Relaxed structures: CoNiSbI

Films of CoNiSbI with (11-20) faces were cut to different thicknesses. Each has the bulk's composition, and bare surfaces. The in-plane lattice was held at the bulk's, and all atoms relaxed.

The (11-20) surface of CoNiSbI (P3m1), 3.9 Å film, relaxed in PBEsol (VASP):
8
Lattice="5.3084 0 0 0 6.7822 0 0 0 14.9581" pbc="T T F"
I 1.283 5.087 6.103
Sb 4.021 1.696 6.307
Co 0.056 0 7.479
Ni 2.603 0 7.479
Co 0.056 3.391 7.479
Ni 2.603 3.391 7.479
Sb 4.021 5.087 8.651
I 1.283 1.696 8.855

The (11-20) surface of CoNiSbI (P3m1), 5.9 Å film, relaxed in PBEsol (VASP):
12
Lattice="5.3084 0 0 0 6.7822 0 0 0 16.9163" pbc="T T F"
I 1.289 5.516 6.3
Sb 4.024 1.295 6.55
Co 0.02 3.372 6.808
Ni 2.651 3.39 6.794
Ni 2.705 0.018 8.458
Co 5.233 0.019 8.458
I 1.27 2.128 8.458
Sb 4.022 4.602 8.458
Co 0.02 3.372 10.108
Ni 2.651 3.39 10.122
Sb 4.024 1.295 10.366
I 1.289 5.516 10.617

The (11-20) surface of CoNiSbI (P3m1), 7.8 Å film, relaxed in PBEsol (VASP):
16
Lattice="5.3084 0 0 0 6.7822 0 0 0 18.8744" pbc="T T F"
I 1.28 5.524 6.294
Sb 4.018 1.381 6.505
Co 0.023 3.399 6.919
Ni 2.639 3.426 6.892
Co 5.263 6.742 8.317
Ni 2.716 6.771 8.282
I 1.278 2.142 8.555
Sb 4.015 4.526 8.627
Sb 4.015 1.135 10.248
I 1.278 5.533 10.319
Ni 2.716 3.38 10.592
Co 5.263 3.351 10.558
Co 0.023 0.008 11.956
Ni 2.639 0.035 11.983
Sb 4.018 4.772 12.369
I 1.28 2.133 12.58
